Relaxed structures: ScInN2

Films of ScInN2 with (010) faces were cut to different thicknesses. Each has the bulk's composition, and bare surfaces. Indices refer to the conventional cell of the ordered crystal (C2/m). On the cubic axes of the simpler crystal in which Sc and In aren't told apart, (010) is of the type {110}. The in-plane lattice was held at the bulk's, and all atoms relaxed.

The (010) surface of ScInN2 (C2/m), 4.8 Å film, relaxed in PBEsol:
24
Lattice="5.5674 0 0 -1.7097 10.5546 0 0 0 16.2326" pbc="T T F"
N 2.784 0 6.536
N 0.963 2.639 6.535
In 2.812 3.975 6.452
In 1.046 6.58 6.452
N 2.895 7.915 6.535
Sc 4.573 1.285 6.628
Sc -0.715 9.27 6.628
N -0.855 5.277 6.669
N 0 0 8.116
In 1.866 1.342 8.116
N 3.967 2.537 8.116
Sc 0.124 3.953 8.116
N 1.929 5.277 8.116
Sc 3.734 6.601 8.116
N -0.11 8.017 8.116
In 1.992 9.212 8.116
Sc 4.573 1.285 9.604
N -0.855 5.277 9.564
Sc -0.715 9.27 9.604
N 2.784 0 9.697
N 0.963 2.639 9.698
N 2.895 7.915 9.698
In 2.812 3.975 9.781
In 1.046 6.58 9.781
